Relaxed structures: Zn7Ga3

One point defect at a time was put into Zn7Ga3: Zn vacancy (site 3 of 4); Zn-on-Ga antisite (10-fold site). The perfect cell has 30 atoms. Its lattice was held, and the atoms relaxed.

Zn7Ga3 (P-1), relaxed in PBEsol:
{"group": "P-1", "cell": {"a": 3.796, "b": 5.054, "c": 8.297, "alpha": 81.2, "beta": 76.78, "gamma": 90.0}, "sites": [["Ga", "1c", 0, 0.5, 0], ["Ga", "2i", 0.1926, 0.0963, 0.6133], ["Zn", "1a", 0, 0, 0], ["Zn", "2i", 0.202, 0.6002, 0.5998], ["Zn", "2i", 0.4002, 0.6982, 0.2003], ["Zn", "2i", 0.4029, 0.2016, 0.1939]]}

A neutral Zn vacancy (site 3 of 4) in Zn7Ga3 (P-1), 30-atom cell, relaxed in PBEsol:
29
Lattice="0.7979 3.7959 -4.9909 -8.077 -1.8979 -0.0055 -0.7979 7.5918 4.9909" pbc="T T T"
Zn -6.034 3.668 -3.491
Zn -2.663 3.877 -3.023
Ga 0.149 3.508 -2.479
Zn -4.503 1.979 -1.999
Zn -4.604 5.653 -2.022
Zn -1.306 5.663 -1.489
Zn -6.383 -0.029 -1.007
Zn -6.376 3.795 -1.012
Zn -6.309 7.626 -0.984
Ga -2.786 0.344 -0.546
Ga -2.833 3.561 -0.515
Ga -3.06 7.541 -0.53
Zn -8.013 1.925 0.013
Zn -8.08 5.823 0.038
Zn -0.008 11.303 0.021
Ga -5.094 1.852 0.471
Ga -4.899 5.55 0.481
Ga -4.824 9.659 0.484
Zn -1.485 1.916 1.012
Zn -1.749 5.711 1.012
Zn -1.979 9.441 1.032
Zn -6.837 3.878 1.496
Zn -6.568 7.666 1.52
Zn -3.498 3.686 1.958
Zn -3.703 7.526 1.967
Ga -0.416 3.855 2.535
Ga -0.563 7.762 2.515
Zn -5.425 5.655 2.972
Zn -2.259 5.749 3.492

A neutral Zn-on-Ga antisite (10-fold site) in Zn7Ga3 (P-1), 30-atom cell, relaxed in PBEsol:
{"group": "P-1", "cell": {"a": 6.321, "b": 8.297, "c": 9.12, "alpha": 83.94, "beta": 86.75, "gamma": 74.95}, "sites": [["Ga", "2i", 0.1295, 0.6131, 0.0322], ["Ga", "2i", 0.2073, 0.39, 0.3038], ["Ga", "2i", 0.3369, 0.0009, 0.836], ["Ga", "2i", 0.4675, 0.6126, 0.3691], ["Zn", "1a", 0, 0, 0], ["Zn", "1b", 0, 0, 0.5], ["Zn", "2i", 0.0631, 0.8063, 0.7639], ["Zn", "2i", 0.0649, 0.811, 0.267], ["Zn", "2i", 0.1276, 0.6113, 0.5308], ["Zn", "2i", 0.1961, 0.3987, 0.7967], ["Zn", "2i", 0.2667, 0.1904, 0.5659], ["Zn", "2i", 0.2675, 0.2005, 0.0672], ["Zn", "2i", 0.3297, 0.0007, 0.332], ["Zn", "2i", 0.3926, 0.8139, 0.5972], ["Zn", "2i", 0.4028, 0.7959, 0.0996], ["Zn", "2i", 0.4606, 0.6016, 0.8618]]}

A neutral Zn-on-Ga antisite (10-fold site) in Zn7Ga3 (P-1), 30-atom cell, relaxed in r2SCAN:
{"group": "P-1", "cell": {"a": 6.274, "b": 8.562, "c": 9.127, "alpha": 83.72, "beta": 85.42, "gamma": 75.54}, "sites": [["Ga", "2i", 0.1255, 0.6232, 0.0325], ["Ga", "2i", 0.2088, 0.3829, 0.3022], ["Ga", "2i", 0.3348, 0.0015, 0.8348], ["Ga", "2i", 0.4663, 0.6165, 0.3697], ["Zn", "1a", 0, 0, 0], ["Zn", "1b", 0, 0, 0.5], ["Zn", "2i", 0.0631, 0.8077, 0.7642], ["Zn", "2i", 0.0662, 0.8128, 0.2687], ["Zn", "2i", 0.128, 0.609, 0.5303], ["Zn", "2i", 0.1936, 0.4071, 0.7968], ["Zn", "2i", 0.266, 0.1912, 0.5657], ["Zn", "2i", 0.2687, 0.1967, 0.0663], ["Zn", "2i", 0.3306, 0.0019, 0.3321], ["Zn", "2i", 0.392, 0.8157, 0.5971], ["Zn", "2i", 0.4039, 0.7974, 0.101], ["Zn", "2i", 0.4641, 0.5984, 0.8646]]}
